Computed properties of CaMgS2 (Imma)

This crystal was modelled from SrMgS2 (R-3m; itself made from MgSe by substitution) by replacing Sr by Ca, then rearranging the Mg and Ca atoms into a pattern of space group Imma.

Quantum ESPRESSO relaxed the cell in PBEsol, with GBRV 1.5 ultrasoft PBEsol pseudopotentials, cutoffs of 40 Ry for the orbitals and 320 Ry for the density, and Gaussian smearing of 0.02 eV. A copy was also relaxed with the machine-learned potential PET-MAD-S 1.6.

Computing times, on virtual CPUs of a shared server
Method | k-points | One run
PBEsol (Quantum ESPRESSO) | 4×4×4 | 2.5 min on 8 CPUs
PET-MAD-S 1.6 | n/a | under 1 s on 1 CPU
One run is the wall time to compute the 16-atom cell from scratch, at fixed geometry with those k-points, plus any analysis of its bands, orbitals and charges, which differs between methods.

The formation energy's elemental references include the S8 molecule.

Property | Method and value
Band gap (eV) | PBEsol gives 2.26
Formation energy (eV/atom) | PBEsol gives −1.818, PET-MAD-S 1.6 gives −2.052
Volume per atom (Å³) | PBEsol gives 19.92, PET-MAD-S 1.6 gives 20.42
Bulk modulus (GPa) | PET-MAD-S 1.6 gives 69

In PBEsol the gap is direct in this ordered cell; the valence edge is mainly S p; the conduction edge is mainly Mg s.

At 0 K, PET-MAD-S 1.6 finds no imaginary vibration at the zone centre. In PBEsol another ordering, of space group R-3m, lies 22 meV/atom lower.

The crystal is orthorhombic, Imma (No. 74), with a = 7.672 Å, b = 10.841 Å, c = 7.665 Å. Its sites are Mg 4c (1/4, 1/4, 1/4), 4a (0, 0, 0); Ca 4b (0, 0, 1/2), 4d (1/4, 1/4, 3/4); S 8g (1/4, 0.0070, 1/4), 4e (0, 1/4, 0.015), 4e (0, 1/4, 0.488). Ca has 6 S at 2.71 to 2.79 Å; Mg has 6 S at 2.63 to 2.71 Å.